Relaxed structures: FeAlF5

Films of FeAlF5 with (100) faces were cut to different thicknesses. Each has the bulk's composition, and bare surfaces. The in-plane lattice was held at the bulk's, and all atoms relaxed.

FeAlF5 (Immm), spin-polarized, relaxed in PBEsol (Quantum ESPRESSO):
{"group": "Immm", "cell": {"a": 3.573, "b": 6.195, "c": 7.445}, "sites": [["Al", "2c", 0, 0, 0.5], ["F", "2d", 0, 0.5, 0], ["F", "4h", 0, 0.2947, 0.5], ["F", "4i", 0, 0, 0.2576], ["Fe", "2a", 0, 0, 0]]}

The (100) surface of FeAlF5 (Immm), 3.6 Å film, spin-polarized, relaxed in PBEsol (Quantum ESPRESSO):
14
Lattice="7.4448 0 0 0 6.1954 0 0 0 14.7937" pbc="T T F"
F 3.722 0 6.231
F 0 1.464 6.276
F 0 4.731 6.276
F 1.869 3.098 6.661
F 5.576 3.098 6.661
Al 0 3.098 6.883
Fe 3.722 3.098 7.128
Fe 0 0 7.666
Al 3.722 0 7.911
F 1.853 0 8.133
F 5.592 0 8.133
F 3.722 1.633 8.518
F 3.722 4.562 8.518
F 0 3.098 8.563

The (100) surface of FeAlF5 (Immm), 5.4 Å film, spin-polarized, relaxed in PBEsol (Quantum ESPRESSO):
21
Lattice="7.4448 0 0 0 6.1954 0 0 0 16.5874" pbc="T T F"
F 1.819 3.098 6.18
F 5.626 3.098 6.18
F 0 1.368 6.515
Al 0 3.098 6.55
F 0 4.828 6.515
F 3.722 0 6.558
Fe 3.722 3.098 6.64
Fe 0 0 8.294
F 1.875 0 8.294
Al 3.722 0 8.294
F 5.57 0 8.294
F 3.722 1.882 8.294
F 0 3.098 8.294
F 3.722 4.313 8.294
Fe 3.722 3.098 9.947
F 3.722 0 10.029
Al 0 3.098 10.038
F 0 1.368 10.073
F 0 4.828 10.073
F 1.819 3.098 10.407
F 5.626 3.098 10.407

The (100) surface of FeAlF5 (Immm), 7.2 Å film, spin-polarized, relaxed in PBEsol (Quantum ESPRESSO):
28
Lattice="7.4448 0 0 0 6.1954 0 0 0 18.3811" pbc="T T F"
F 1.821 3.098 6.324
F 5.624 3.098 6.324
F 3.722 0 6.41
F 0 1.374 6.467
F 0 4.821 6.467
Al 0 3.098 6.675
Fe 3.722 3.098 6.766
Fe 0 0 8.067
Al 3.722 0 8.12
F 1.896 0 8.263
F 5.549 0 8.263
F 3.722 1.827 8.328
F 3.722 4.368 8.328
F 0 3.098 8.405
F 3.722 0 9.976
F 0 1.271 10.053
F 1.826 3.098 10.118
F 5.619 3.098 10.118
F 0 4.925 10.053
Al 0 3.098 10.261
Fe 3.722 3.098 10.315
Fe 0 0 11.615
Al 3.722 0 11.706
F 3.722 1.723 11.914
F 3.722 4.472 11.914
F 0 3.098 11.972
F 1.901 0 12.057
F 5.544 0 12.057

The (100) surface of FeAlF5 (Immm), 9.0 Å film, spin-polarized, relaxed in PBEsol (Quantum ESPRESSO):
35
Lattice="7.4448 0 0 0 6.1954 0 0 0 20.1748" pbc="T T F"
F 1.818 3.098 6.229
F 5.627 3.098 6.229
F 3.722 0 6.518
F 0 1.363 6.505
F 0 4.833 6.505
Al 0 3.098 6.587
Fe 3.722 3.098 6.707
Fe 0 0 8.203
Al 3.722 0 8.24
F 1.901 0 8.337
F 5.544 0 8.337
F 3.722 1.851 8.334
F 0 3.098 8.318
F 3.722 4.344 8.334
F 3.722 0 10.087
F 0 1.287 10.087
Al 0 3.098 10.087
F 1.809 3.098 10.087
Fe 3.722 3.098 10.087
F 5.636 3.098 10.087
F 0 4.909 10.087
F 1.901 0 11.838
F 5.544 0 11.838
F 3.722 1.851 11.841
F 3.722 4.344 11.841
Al 3.722 0 11.935
F 0 3.098 11.856
Fe 0 0 11.972
Fe 3.722 3.098 13.468
Al 0 3.098 13.588
F 3.722 0 13.657
F 0 1.363 13.67
F 0 4.833 13.67
F 1.818 3.098 13.946
F 5.627 3.098 13.946
